Relaxed structures: W4S7Te

Sheets with different numbers of (001) layers were taken from layered W4S7Te, stacked as in the bulk. Indices refer to the conventional cell of the ordered crystal (Cm). On the hexagonal axes of the simpler crystal in which S and Te aren't told apart, (001) is of the type {0001}. Each sheet stands free in vacuum, and its atoms and in-plane lattice relaxed.

A sheet of W4S7Te (Cm), 1 layer, relaxed in PBE+D3(BJ) (VASP):
12
Lattice="6.3849 -0.0003 0 -3.1922 5.5297 0 0 0 16.533" pbc="T T F"
Te 3.193 1.843 6.474
S 0 1.841 6.893
S -1.597 4.609 6.893
S 1.598 4.609 6.893
W 0 0 8.453
W -1.576 2.776 8.454
W 1.576 2.776 8.454
W 0 5.506 8.454
S 0 1.837 10.027
S 3.193 1.843 9.973
S -1.601 4.611 10.027
S 1.601 4.611 10.027

A sheet of W4S7Te (Cm), 2 layers, relaxed in PBE+D3(BJ) (VASP):
24
Lattice="6.3833 -0.0002 0 -3.1914 5.5283 0 0 0 22.8103" pbc="T T F"
Te 3.187 1.845 6.452
S -0.001 1.844 6.869
S -1.599 4.609 6.865
S 1.594 4.607 6.869
W 0 0 8.426
W -1.578 2.781 8.427
W 1.573 2.777 8.434
W -0.005 5.505 8.427
S 3.197 1.839 9.943
S -0.011 1.833 9.997
S -1.603 4.611 10.008
S 1.598 4.621 9.997
Te 1.625 2.748 12.803
S -1.569 2.748 13.191
S -3.165 5.513 13.192
S 0.027 5.513 13.191
W 1.623 0.878 14.758
W 4.814 0.906 14.75
W 0.004 3.684 14.757
W 3.243 3.684 14.758
S -1.568 2.739 16.328
S 1.623 2.748 16.276
S -3.173 5.517 16.329
S 0.035 5.517 16.328
